Crystal record: HfZr2TiN4 (Imm2)

The starting structure is that of HfN (P6_3/mmc), with 1/2 of the Hf replaced by Zr and 1/4 of the Hf replaced by Ti in one ordered arrangement.

Method
We optimised the atoms and lattice with plane-wave PBE in VASP, keeping the symmetry. For comparison we relaxed it with the machine-learned potential PET-MAD-S 1.6.

Computing times, on virtual CPUs of a shared server
Method | k-points | One run
PBE (VASP) | 13×13×13 | 3.6 min on 4 CPUs
PET-MAD-S 1.6 | n/a | under 1 s on 1 CPU
One run is the wall time to compute the 8-atom cell from scratch, at fixed geometry with those k-points, plus any analysis of its bands, orbitals and charges, which differs between methods.

The density of states is a broadened average over interpolated bands, and can be 20% or more from the value at the Fermi level itself.

Structure
Orthorhombic, Imm2 (No. 44), with a = 3.129 Å, b = 10.808 Å, c = 5.410 Å
N 4d (0, 0.3783, 0.003), 4d (0, 0.1208, 0.996)
Ti 2b (0, 1/2, 0.335)
Zr 4d (0, 0.2489, 0.667)
Hf 2a (0, 0, 0.332)

Properties
Property | PBE | PET-MAD-S 1.6
Formation energy (eV/atom) | −1.665 | −1.911
Volume per atom (Å³) | 11.43 | 11.30
Bulk modulus (GPa) | n/a | 236
Density of states at E_F (states/eV per atom) | 0.29 | n/a

It has no band gap in PBE, and the states at the Fermi level are mainly Zr d and Ti d.

Stability
At 0 K, PET-MAD-S 1.6 finds no imaginary vibration in a supercell of 32 atoms.